Relaxed structures: O

In pure O, every O atom was replaced by S or Se. Each began in the structure of O, and the atoms and the lattice relaxed within its symmetry.

O (R-3m), spin-polarized, unstable to distortion according to a learned potential, relaxed in r2SCAN+D3(BJ) (our DFT code) (doubtful):
{"group": "R-3m", "cell": {"a": 5.346, "c": 4.213}, "sites": [["O", "6c", 0, 0, 0.3569]]}

O (R-3m), spin-polarized, unstable to distortion according to a learned potential, relaxed in rVV10 (our DFT code):
{"group": "R-3m", "cell": {"a": 5.292, "c": 4.177}, "sites": [["O", "6c", 0, 0, 0.3531]]}

O (R-3m), spin-polarized, unstable to distortion according to a learned potential, relaxed in r2SCAN+rVV10 (VASP):
{"group": "R-3m", "cell": {"a": 5.137, "c": 4.079}, "sites": [["O", "6c", 0, 0, 0.3501]]}

O (R-3m), spin-polarized, unstable to distortion according to a learned potential, relaxed in HSE06+D3(BJ) (VASP):
{"group": "R-3m", "cell": {"a": 5.529, "c": 4.251}, "sites": [["O", "6c", 0, 0, 0.3578]]}

O (R-3m), spin-polarized, unstable to distortion according to a learned potential, relaxed in PBEsol+D3 (SIESTA):
{"group": "R-3m", "cell": {"a": 5.054, "c": 4.048}, "sites": [["O", "6c", 0, 0, 0.3481]]}

Se (C2/m), unstable to distortion according to a learned potential, relaxed in rVV10 (our DFT code):
{"group": "C2/m", "cell": {"a": 5.305, "b": 5.24, "c": 4.052, "beta": 91.85}, "sites": [["Se", "4i", 0.2112, 0, 0.4027]]}

Se (C2/m), unstable to distortion according to a learned potential, relaxed in r2SCAN+rVV10 (VASP):
{"group": "C2/m", "cell": {"a": 5.242, "b": 5.119, "c": 4.072, "beta": 90.25}, "sites": [["Se", "4i", 0.2123, 0, 0.4076]]}

Se (C2/m), unstable to distortion according to a learned potential, relaxed in HSE06+D3(BJ) (VASP):
{"group": "C2/m", "cell": {"a": 5.065, "b": 5.018, "c": 3.92, "beta": 90.18}, "sites": [["Se", "4i", 0.2192, 0, 0.4045]]}

Se (C2/m), unstable to distortion according to a learned potential, relaxed in PBEsol+D3 (SIESTA):
{"group": "C2/m", "cell": {"a": 5.179, "b": 5.168, "c": 3.868, "beta": 93.34}, "sites": [["Se", "4i", 0.2238, 0, 0.608]]}
